Crystal record: ZrHf2O6 (Cm)

ZrHf2O6 was built from ZrTi2O6 (Cm) by replacing Ti by Hf.

How was it computed?
The geometry is from r2SCAN (our DFT code, 500 eV cutoff) under symmetry constraints. Single-point runs followed with the hybrid HSE06 (our DFT code). Values from PBEsol (our DFT code) follow a separate relaxation.

Computing times, on virtual CPUs of a shared AMD EPYC server
Method | k-points | One run
r2SCAN (our DFT code) | 8×8×5 | 2.1 min on 1 CPU
PBEsol (our DFT code) | 8×8×5 | 66 s on 1 CPU
r2SCAN+D3(BJ)-ATM (our DFT code) | 8×8×5 | 68 s on 1 CPU
OFR2 (VASP) | 8×8×5 | not given
HSE06 (our DFT code) | 5×5×3 | 48 s on 2 CPUs
r2SCANh (our DFT code) | 5×5×3 | 51 s on 2 CPUs
HSE06+BSE (VASP) | 7×7×4 | not given
One run is the wall time to compute the 9-atom cell from scratch, at fixed geometry with those k-points, plus any analysis of its bands, orbitals and charges, which differs between methods. The time of a method with +BSE in its name includes its semilocal bands and screening, but not the run whose gap it borrows.

A machine-learned potential finds that this structure, once disturbed, distorts and gains at least 35 meV per atom.

Where are the atoms?
Monoclinic, Cm (No. 8), with a = 10.521 Å, b = 3.790 Å, c = 6.767 Å, β = 119.4°
O 2a (0.2238, 0, 0.331), 2a (0.3429, 0, 0.887), 2a (0.6098, 0, 0.040), 2a (0.6917, 0, 0.557), 2a (0.9528, 0, 0.263), 2a (0.9861, 0, 0.675)
Hf 2a (0.1524, 0, 0.606), 2a (0.7943, 0, 0.345)
Zr 2a (0.9946, 0, 0.996)

Hf has 6 O at 1.97 to 2.32 Å; Zr has 7 O at 2.06 to 2.36 Å.

What is known of its stability?
At 0 K, r2SCAN finds it unstable, with imaginary vibration at the zone centre (down to 110i cm⁻¹).

What does the calculation predict?
Band gap (eV): r2SCAN gives 4.49, HSE06 gives 5.66, PBEsol gives 3.98
Formation energy (eV/atom): r2SCAN gives −3.620, PBEsol gives −3.384
Volume per atom (Å³): r2SCAN gives 13.06, PBEsol gives 12.92
Harmonic-mean electron mass (m_e): PBEsol gives 2.119
Harmonic-mean hole mass (m_e): PBEsol gives 2.94
Mean electronic permittivity: r2SCAN gives 4.36, PBEsol gives 4.75

In r2SCAN the gap is indirect; the valence edge is mainly O p; the conduction edge is mainly Zr d. Excitons were added by the Bethe-Salpeter equation (HSE06+BSE, in VASP), on PBEsol bands moved rigidly to the gap of HSE06. In tests, such excitons' binding energies lay up to 35% above those of published calculations. The ions are held still. In a polar crystal their screening weakens the real binding, at times severalfold if it is well under 1 eV. The equation's k-mesh and limited bands can put its refractive index 5% off, or 10% near the absorption edge. HSE06's gap is often 1 to 3 eV too narrow in a wide-gap crystal, and about 1 eV in a thin film, which puts the excitons too low by as much, and an index up to 15% too high. In HSE06+BSE, the lowest direct exciton's binding energy is 0.86 eV, the lowest bright exciton's energy is 5.02 eV and the mean refractive index at 589 nm is 2.17. The binding energy counts from the smallest direct gap, and that exciton is dark or weak.